Relaxed structures: HfPtSe4

One point defect at a time was put into HfPtSe4: Pt-on-Se antisite (next to 3 Hf); Pt vacancy; Hf-on-Pt antisite. The perfect cell has 24 atoms. Its lattice was held, and the atoms relaxed.

HfPtSe4 (P-3m1), relaxed in rev-vdW-DF2 (VASP):
{"group": "P-3m1", "cell": {"a": 3.737, "c": 11.519}, "sites": [["Hf", "1b", 0, 0, 0.5], ["Pt", "1a", 0, 0, 0], ["Se", "2d", "1/3", "2/3", 0.3624], ["Se", "2d", "1/3", "2/3", 0.8859]]}

A neutral Pt-on-Se antisite (next to 3 Hf) in HfPtSe4 (P-3m1), 24-atom cell, relaxed in rev-vdW-DF2 (VASP):
{"group": "P3m1", "cell": {"a": 7.474, "c": 11.519}, "sites": [["Hf", "1c", "2/3", "1/3", 0.4949], ["Hf", "3d", 0.1618, 0.3236, 0.4926], ["Pt", "1a", 0, 0, 0.3513], ["Pt", "1c", "2/3", "1/3", 0.0121], ["Pt", "3d", 0.1665, 0.3329, 0.0045], ["Se", "1a", 0, 0, 0.8892], ["Se", "1b", "1/3", "2/3", 0.1183], ["Se", "1b", "1/3", "2/3", 0.6261], ["Se", "3d", 0.3234, 0.1617, 0.1224], ["Se", "3d", 0.3338, 0.1669, 0.6332], ["Se", "3d", 0.5008, 0.0016, 0.3571], ["Se", "3d", 0.5023, 0.0046, 0.8929]]}

A neutral Pt vacancy in HfPtSe4 (P-3m1), 24-atom cell, relaxed in rev-vdW-DF2 (VASP):
23
Lattice="3.737 -6.4727 0 3.737 6.4727 0 0 0 11.5189" pbc="T T T"
Pt 3.749 0.002 0.016
Pt 5.252 -3.45 0.079
Se 3.285 4.685 0.822
Se 5.59 1.288 1.213
Se 3.481 -2.133 1.338
Se 1.98 1.011 1.474
Se 3.871 -4.315 4.19
Se 1.993 -1.074 4.206
Se 5.732 -1.074 4.175
Se 3.871 2.159 4.192
Hf 2.01 -3.237 5.774
Hf 0.12 0.002 5.775
Hf 3.87 0.002 5.775
Hf 2.01 3.242 5.776
Se 1.993 1.079 7.345
Se 3.871 -2.154 7.359
Se 5.732 1.079 7.376
Se 3.871 4.32 7.361
Se 1.98 -1.006 10.076
Se 3.481 2.138 10.213
Se 5.59 -1.283 10.337
Se 3.285 -4.68 10.729
Pt 5.252 3.455 11.471

A neutral Hf-on-Pt antisite in HfPtSe4 (P-3m1), 24-atom cell, relaxed in rev-vdW-DF2 (VASP):
24
Lattice="3.737 -6.4727 0 3.737 6.4727 0 0 0 11.5189" pbc="T T T"
Pt 1.942 -3.271 0.017
Se 3.801 -2.161 1.307
Se 1.942 1.12 1.323
Se 3.824 4.229 1.42
Se 5.497 1.138 1.562
Se 3.721 -4.318 4.168
Se 1.84 -1.067 4.156
Se 5.585 -1.085 4.18
Se 3.677 2.161 4.216
Hf 5.572 3.236 5.728
Hf 5.572 -3.234 5.787
Hf 3.713 0.001 5.757
Hf 7.449 0.001 5.757
Se 3.677 -2.158 7.298
Se 5.584 1.087 7.334
Se 3.721 4.32 7.347
Se 1.841 1.068 7.358
Se 5.497 -1.141 9.954
Se 3.825 -4.23 10.091
Se 1.941 -1.123 10.193
Se 3.801 2.158 10.208
Pt 3.789 -0.001 11.517
Hf 7.198 0.002 11.516
Pt 1.941 3.268 11.497
